Relaxed structures: Cd3ZnS4

In Cd3ZnS4, a fraction x of the Zn atoms was replaced by Mg. Every composition used one cell of 16 atoms with 2 of these sites, and the atoms and the lattice relaxed.

Cd3ZnS4 (Cm), relaxed in PBEsol (VASP):
{"group": "Cm", "cell": {"a": 6.979, "b": 4.032, "c": 13.487, "beta": 99.97}, "sites": [["Cd", "2a", 0.002, 0.5, 0.5074], ["Cd", "2a", 0.2495, 0.5, 0.2486], ["Cd", "2a", 0.4968, 0.5, 0.9895], ["S", "2a", 0.1869, 0.5, 0.0596], ["S", "2a", 0.1917, 0, 0.5764], ["S", "2a", 0.4333, 0.5, 0.7996], ["S", "2a", 0.4395, 0, 0.3184], ["Zn", "2a", 0.2503, 0, 0.7506]]}

Cd3MgS4 (Cm), relaxed in PBEsol (VASP):
{"group": "Cm", "cell": {"a": 7.092, "b": 4.097, "c": 13.551, "beta": 100.07}, "sites": [["Cd", "2a", 0.0014, 0, 0.0049], ["Cd", "2a", 0.2501, 0, 0.7501], ["Cd", "2a", 0.499, 0, 0.4963], ["Mg", "2a", 0.2494, 0.5, 0.2482], ["S", "2a", 0.0618, 0.5, 0.6854], ["S", "2a", 0.0648, 0, 0.1943], ["S", "2a", 0.3106, 0.5, 0.4313], ["S", "2a", 0.3129, 0, 0.9394]]}
